Computed properties of Mg4HfSnSi2N8 (C2)

Mg4HfSnSi2N8 was built from Mg2SnSiN4 (I-4; itself made from MgSiN2 by substitution) by rearranging the Mg and Sn atoms into a pattern of space group Ama2, then replacing 50% of the Sn by Hf in an ordered pattern.

The geometry is from PBEsol (VASP, 520 eV cutoff) under symmetry constraints. Single-point runs followed with the hybrid HSE06 (VASP). Values from the machine-learned potential MACE-MPA-0 follow a separate relaxation.

Computing times, on virtual CPUs of a shared server
Method | k-points | One run
PBEsol (VASP) | 4×5×5 | 4.4 min on 1 CPU
mBJ (VASP) | 4×5×5 | 3.9 min on 2 CPUs
HSE06 (VASP) | 2×3×3 | 8.5 min on 4 CPUs
MACE-MPA-0 | n/a | under 1 s on 1 CPU
One run is the wall time to compute the 16-atom cell from scratch, at fixed geometry with those k-points, plus any analysis of its bands, orbitals and charges, which differs between methods.

The crystal is monoclinic (C2). Its primitive cell in POSCAR format:
Mg4HfSnSi2N8
1.0
-4.7334 -4.721 0
-2.3471 2.3409 -4.4288
2.3471 -2.3409 -4.4288
N Mg Hf Si Sn
8 4 1 2 1
Direct
0.7513 0.6023 0.6671
0.2508 0.1082 0.1657
0.5358 0.6111 0.1202
0.0309 0.1087 0.617
0.7511 0.1657 0.1082
0.2506 0.6671 0.6023
0.971 0.617 0.1087
0.4661 0.1202 0.6111
0.001 0.0062 0.0062
0.7513 0.0051 0.4932
0.2507 0.4932 0.0051
0.501 0.0057 0.0057
0.501 0.4978 0.4978
0.7526 0.4855 0.0133
0.2493 0.0133 0.4855
0.001 0.4929 0.4929

At 0 K, MACE-MPA-0 finds no imaginary vibration at the zone centre.

Band gap (eV): PBEsol gives 1.72, HSE06 gives 3.04
Formation energy (eV/atom): PBEsol gives −1.016, MACE-MPA-0 gives −0.958
Volume per atom (Å³): PBEsol gives 12.27, MACE-MPA-0 gives 12.60
Bulk modulus (GPa): MACE-MPA-0 gives 138

In PBEsol the gap is direct in this ordered cell; the valence edge is mainly N p. Local-orbital PBE in the program CP2K has no result, as it failed a test of convergence.